Relaxed structures: CaIrNiP2

In CaIrNiP2, every Ca atom was replaced by Sr or Y. Each began in the structure of CaIrNiP2, and the atoms and the lattice relaxed within its symmetry.

CaIrNiP2 (I-4m2), relaxed in PBEsol (our DFT code):
{"group": "I-4m2", "cell": {"a": 3.941, "c": 9.521}, "sites": [["Ca", "2a", 0, 0, 0], ["Ir", "2d", 0, 0.5, 0.75], ["Ni", "2c", 0, 0.5, 0.25], ["P", "4e", 0, 0, 0.381]]}

CaIrNiP2 (I-4m2), relaxed in LDA (VASP):
{"group": "I-4m2", "cell": {"a": 3.92, "c": 9.479}, "sites": [["Ca", "2a", 0, 0, 0], ["Ir", "2d", 0, 0.5, 0.75], ["Ni", "2c", 0, 0.5, 0.25], ["P", "4e", 0, 0, 0.3815]]}

CaIrNiP2 (I-4m2), relaxed in OFR2 (VASP):
{"group": "I-4m2", "cell": {"a": 3.96, "c": 9.56}, "sites": [["Ca", "2a", 0, 0, 0], ["Ir", "2d", 0, 0.5, 0.75], ["Ni", "2c", 0, 0.5, 0.25], ["P", "4e", 0, 0, 0.3805]]}

SrIrNiP2 (I-4m2), relaxed in LDA (VASP):
{"group": "I-4m2", "cell": {"a": 3.864, "c": 11.39}, "sites": [["Ir", "2d", 0, 0.5, 0.75], ["Ni", "2c", 0, 0.5, 0.25], ["P", "4e", 0, 0, 0.3586], ["Sr", "2a", 0, 0, 0]]}

SrIrNiP2 (I-4m2), relaxed in r2SCAN (our DFT code):
{"group": "I-4m2", "cell": {"a": 3.919, "c": 11.686}, "sites": [["Ir", "2d", 0, 0.5, 0.75], ["Ni", "2c", 0, 0.5, 0.25], ["P", "4e", 0, 0, 0.3536], ["Sr", "2a", 0, 0, 0]]}

SrIrNiP2 (I-4m2), relaxed in OFR2 (VASP):
{"group": "I-4m2", "cell": {"a": 3.901, "c": 11.567}, "sites": [["Ir", "2d", 0, 0.5, 0.75], ["Ni", "2c", 0, 0.5, 0.25], ["P", "4e", 0, 0, 0.3564], ["Sr", "2a", 0, 0, 0]]}

SrIrNiP2 (I-4m2), relaxed in HSE06 (our DFT code):
{"group": "I-4m2", "cell": {"a": 3.924, "c": 11.505}, "sites": [["Ir", "2d", 0, 0.5, 0.75], ["Ni", "2c", 0, 0.5, 0.25], ["P", "4e", 0, 0, 0.3536], ["Sr", "2a", 0, 0, 0]]}

YIrNiP2 (I-4m2), relaxed in LDA (VASP):
{"group": "I-4m2", "cell": {"a": 3.888, "c": 9.57}, "sites": [["Ir", "2d", 0, 0.5, 0.75], ["Ni", "2c", 0, 0.5, 0.25], ["P", "4e", 0, 0, 0.383], ["Y", "2a", 0, 0, 0]]}

YIrNiP2 (I-4m2), relaxed in r2SCAN (our DFT code):
{"group": "I-4m2", "cell": {"a": 3.946, "c": 9.595}, "sites": [["Ir", "2d", 0, 0.5, 0.75], ["Ni", "2c", 0, 0.5, 0.25], ["P", "4e", 0, 0, 0.3818], ["Y", "2a", 0, 0, 0]]}

YIrNiP2 (I-4m2), relaxed in OFR2 (VASP):
{"group": "I-4m2", "cell": {"a": 3.931, "c": 9.605}, "sites": [["Ir", "2d", 0, 0.5, 0.75], ["Ni", "2c", 0, 0.5, 0.25], ["P", "4e", 0, 0, 0.3823], ["Y", "2a", 0, 0, 0]]}

YIrNiP2 (I-4m2), relaxed in HSE06 (our DFT code):
{"group": "I-4m2", "cell": {"a": 3.948, "c": 9.491}, "sites": [["Ir", "2d", 0, 0.5, 0.75], ["Ni", "2c", 0, 0.5, 0.25], ["P", "4e", 0, 0, 0.3817], ["Y", "2a", 0, 0, 0]]}

SrIrNiP2 (I-4m2), held on the lattice of CaIrNiP2, relaxed in PBEsol (our DFT code):
{"group": "I-4m2", "cell": {"a": 3.941, "c": 9.521}, "sites": [["Ir", "2d", 0, 0.5, 0.75], ["Ni", "2c", 0, 0.5, 0.25], ["P", "4e", 0, 0, 0.3789], ["Sr", "2a", 0, 0, 0]]}

SrIrNiP2 (I-4m2), held on the lattice of CaIrNiP2, relaxed in LDA (VASP):
{"group": "I-4m2", "cell": {"a": 3.92, "c": 9.479}, "sites": [["Ir", "2d", 0, 0.5, 0.75], ["Ni", "2c", 0, 0.5, 0.25], ["P", "4e", 0, 0, 0.3795], ["Sr", "2a", 0, 0, 0]]}

SrIrNiP2 (I-4m2), held on the lattice of CaIrNiP2, relaxed in r2SCAN (our DFT code):
{"group": "I-4m2", "cell": {"a": 3.968, "c": 9.557}, "sites": [["Ir", "2d", 0, 0.5, 0.75], ["Ni", "2c", 0, 0.5, 0.25], ["P", "4e", 0, 0, 0.3777], ["Sr", "2a", 0, 0, 0]]}

SrIrNiP2 (I-4m2), held on the lattice of CaIrNiP2, relaxed in OFR2 (VASP):
{"group": "I-4m2", "cell": {"a": 3.96, "c": 9.56}, "sites": [["Ir", "2d", 0, 0.5, 0.75], ["Ni", "2c", 0, 0.5, 0.25], ["P", "4e", 0, 0, 0.3779], ["Sr", "2a", 0, 0, 0]]}

SrIrNiP2 (I-4m2), held on the lattice of CaIrNiP2, relaxed in HSE06 (our DFT code):
{"group": "I-4m2", "cell": {"a": 3.986, "c": 9.423}, "sites": [["Ir", "2d", 0, 0.5, 0.75], ["Ni", "2c", 0, 0.5, 0.25], ["P", "4e", 0, 0, 0.377], ["Sr", "2a", 0, 0, 0]]}
